Relaxed structures: Y3Ru2Al9

One point defect at a time was put into Y3Ru2Al9: Al vacancy (10-fold site); Al vacancy (9-fold site); Y vacancy (17-fold site). The perfect cell has 42 atoms. Its lattice was held, and the atoms relaxed.

A neutral Al vacancy (10-fold site) in Y3Ru2Al9 (Immm), 42-atom cell, relaxed in r2SCAN:
41
Lattice="0 9.5493 0 -6.4576 4.7746 -6.2095 -6.4576 -4.7746 6.2095" pbc="T T T"
Al -6.457 9.546 -6.207
Al -6.429 7.453 -4.658
Al -6.436 11.623 -4.64
Y -8.61 9.531 -3.707
Y -4.319 9.51 -3.7
Y -6.446 4.794 -2.537
Al -10.733 8.184 -1.864
Al -6.488 8.184 -1.864
Al -10.764 10.873 -1.869
Al -6.457 10.873 -1.869
Al -2.153 10.868 -1.863
Al -2.153 8.237 -1.66
Al -8.61 2.707 -1.612
Al -4.304 2.705 -1.58
Al -4.301 6.854 -1.568
Al -8.61 6.75 -1.478
Ru -10.818 3.156 -0.071
Ru -6.403 3.156 -0.071
Y -12.871 0.012 0.01
Y -4.35 0.012 0.01
Ru -2.153 3.113 -0.007
Al -4.306 4.771 0.002
Ru -10.772 6.428 0.012
Ru -6.449 6.428 0.012
Ru -2.153 6.4 0.036
Y -8.61 9.537 -0.041
Al -8.61 4.572 0.126
Al -8.61 6.797 1.521
Al -4.333 2.678 1.551
Al -4.327 6.849 1.57
Al -10.733 -1.283 1.845
Al -6.487 -1.283 1.845
Al -2.153 -1.329 1.837
Al -10.545 1.515 1.824
Al -6.676 1.515 1.824
Al -2.153 1.346 1.871
Y -6.444 4.735 2.51
Y -8.61 -0.02 3.725
Y -4.317 0.019 3.673
Al -6.459 -2.07 4.63
Al -6.462 2.079 4.641

A neutral Al vacancy (10-fold site) in Y3Ru2Al9 (Immm), 42-atom cell, relaxed in PBEsol:
41
Lattice="0 9.5091 0 -6.4351 4.7546 -6.16 -6.4351 -4.7546 6.16" pbc="T T T"
Al -6.391 7.411 -4.61
Al -6.41 11.577 -4.589
Y -8.58 9.489 -3.681
Y -4.307 9.476 -3.665
Y -6.416 4.776 -2.517
Al -10.69 8.15 -1.845
Al -6.47 8.15 -1.845
Al -10.723 10.817 -1.843
Al -6.437 10.817 -1.843
Al -2.145 10.811 -1.836
Al -2.145 8.191 -1.703
Al -8.58 2.705 -1.599
Al -4.287 2.694 -1.591
Al -4.287 6.823 -1.556
Al -8.58 6.693 -1.456
Ru -10.786 3.162 -0.077
Ru -6.375 3.162 -0.077
Y -8.58 9.485 -0.052
Y -12.834 0.011 0.005
Y -4.326 0.011 0.005
Ru -2.145 3.113 -0.005
Al -4.28 4.747 0.007
Al -0.01 4.747 0.007
Ru -10.736 6.382 0.013
Ru -6.425 6.382 0.013
Ru -2.145 6.367 0.034
Al -8.58 4.519 0.184
Al -4.335 2.656 1.55
Al -8.58 6.767 1.526
Al -4.316 6.822 1.571
Al -10.695 -1.252 1.811
Al -6.466 -1.252 1.811
Al -2.145 -1.314 1.818
Al -10.438 1.539 1.8
Al -6.722 1.539 1.8
Al -2.145 1.34 1.855
Y -6.418 4.721 2.495
Y -4.309 0.021 3.643
Y -8.58 -0.023 3.7
Al -6.438 -2.061 4.569
Al -6.438 2.068 4.604

A neutral Al vacancy (9-fold site) in Y3Ru2Al9 (Immm), 42-atom cell, relaxed in r2SCAN:
41
Lattice="0 9.5493 0 -6.4576 4.7746 -6.2095 -6.4576 -4.7746 6.2095" pbc="T T T"
Y -6.457 4.803 -6.177
Al -6.45 7.483 -4.667
Al -6.459 11.615 -4.64
Y -8.61 9.517 -3.69
Y -4.307 9.545 -3.709
Y -6.438 4.812 -2.485
Al -10.842 8.159 -1.852
Al -6.378 8.159 -1.852
Al -10.766 10.867 -1.856
Al -6.454 10.867 -1.856
Al -2.153 10.864 -1.879
Al -8.61 2.711 -1.587
Al -4.3 2.699 -1.565
Al -8.61 6.869 -1.58
Al -4.08 6.943 -1.543
Y -4.306 0.029 0.032
Ru -10.762 3.112 -0.003
Ru -6.459 3.112 -0.003
Ru -2.153 3.084 0.006
Al -8.61 4.809 -0.03
Al -4.302 4.798 -0.026
Ru -10.765 6.423 0.021
Ru -6.455 6.423 0.021
Y -8.61 9.492 -0.044
Ru -2.153 6.367 0.079
Al -8.61 2.625 1.322
Al -4.312 2.709 1.543
Al -8.61 6.838 1.569
Al -4.304 6.84 1.57
Al -10.766 -1.335 1.863
Al -6.454 -1.335 1.863
Al -2.153 -1.33 1.879
Al -10.747 1.359 1.906
Al -6.473 1.359 1.906
Al -2.153 1.354 1.888
Y -6.456 4.771 2.5
Y -8.61 -0.034 3.692
Y -4.325 0.038 3.724
Al -6.463 -2.076 4.645
Al -6.682 2.168 4.667
Al -6.46 0.024 6.183

A neutral Al vacancy (9-fold site) in Y3Ru2Al9 (Immm), 42-atom cell, relaxed in PBEsol:
41
Lattice="0 9.5091 0 -6.4351 4.7546 -6.16 -6.4351 -4.7546 6.16" pbc="T T T"
Y -6.438 4.781 -6.125
Al -6.428 7.464 -4.631
Al -6.44 11.558 -4.585
Y -8.58 9.467 -3.652
Y -4.289 9.507 -3.68
Y -6.414 4.795 -2.463
Al -10.821 8.118 -1.826
Al -6.339 8.118 -1.826
Al -10.729 10.807 -1.825
Al -6.431 10.807 -1.825
Al -2.145 10.751 -1.829
Al -8.58 2.701 -1.579
Al -4.275 2.681 -1.567
Al -8.58 6.844 -1.563
Al -3.989 6.956 -1.572
Al -4.291 4.792 -0.052
Y -4.287 0.027 0.035
Ru -10.724 3.115 -0.008
Ru -6.436 3.115 -0.008
Ru -2.145 3.09 0.004
Al -8.58 4.781 -0.02
Ru -10.727 6.377 0.024
Ru -6.433 6.377 0.024
Y -8.58 9.467 -0.035
Ru -2.145 6.316 0.09
Al -8.58 2.633 1.393
Al -4.297 2.709 1.529
Al -8.58 6.809 1.575
Al -4.285 6.803 1.575
Al -10.733 -1.319 1.832
Al -6.427 -1.319 1.832
Al -2.145 -1.314 1.858
Al -10.715 1.343 1.871
Al -6.445 1.343 1.871
Al -2.145 1.345 1.866
Y -6.436 4.753 2.48
Y -8.58 -0.053 3.651
Y -4.311 0.04 3.697
Al -6.45 -2.073 4.593
Al -6.736 2.201 4.588
Al -6.435 0.037 6.108

A neutral Y vacancy (17-fold site) in Y3Ru2Al9 (Immm), 42-atom cell, relaxed in r2SCAN:
{"group": "Imm2", "cell": {"a": 9.549, "b": 12.915, "c": 12.419}, "sites": [["Al", "2b", 0, 0.5, 0.5032], ["Al", "4c", 0.1388, 0.5, 0.1494], ["Al", "4c", 0.1408, 0.5, 0.8522], ["Al", "4c", 0.2118, 0.5, 0.376], ["Al", "4c", 0.2184, 0.5, 0.6256], ["Al", "4d", 0, 0.1621, 0.4987], ["Al", "8e", 0.1392, 0.1634, 0.8478], ["Al", "8e", 0.1403, 0.1681, 0.1495], ["Al", "8e", 0.2134, 0.1629, 0.6263], ["Al", "8e", 0.2177, 0.1681, 0.3748], ["Ru", "4c", 0.1752, 0, 0.4993], ["Ru", "8e", 0.1734, 0.3322, 0.501], ["Y", "2a", 0, 0, 0.2969], ["Y", "2a", 0, 0, 0], ["Y", "4d", 0, 0.3316, 0.9991], ["Y", "4d", 0, 0.3338, 0.2976], ["Y", "4d", 0, 0.3346, 0.7019]]}

A neutral Y vacancy (17-fold site) in Y3Ru2Al9 (Immm), 42-atom cell, relaxed in PBEsol:
{"group": "Imm2", "cell": {"a": 9.509, "b": 12.87, "c": 12.32}, "sites": [["Al", "2a", 0, 0, 0.5034], ["Al", "4c", 0.1378, 0, 0.1478], ["Al", "4c", 0.1401, 0, 0.8534], ["Al", "4c", 0.2112, 0, 0.3742], ["Al", "4c", 0.2182, 0, 0.627], ["Al", "4d", 0, 0.3369, 0.4987], ["Al", "8e", 0.1382, 0.3365, 0.8491], ["Al", "8e", 0.1396, 0.3317, 0.1485], ["Al", "8e", 0.2124, 0.3372, 0.6279], ["Al", "8e", 0.2175, 0.3319, 0.3736], ["Ru", "4c", 0.172, 0.5, 0.4993], ["Ru", "8e", 0.1714, 0.1677, 0.5007], ["Y", "2b", 0, 0.5, 0.0002], ["Y", "2b", 0, 0.5, 0.2967], ["Y", "4d", 0, 0.1653, 0.7022], ["Y", "4d", 0, 0.1664, 0.2971], ["Y", "4d", 0, 0.1684, 0.9992]]}
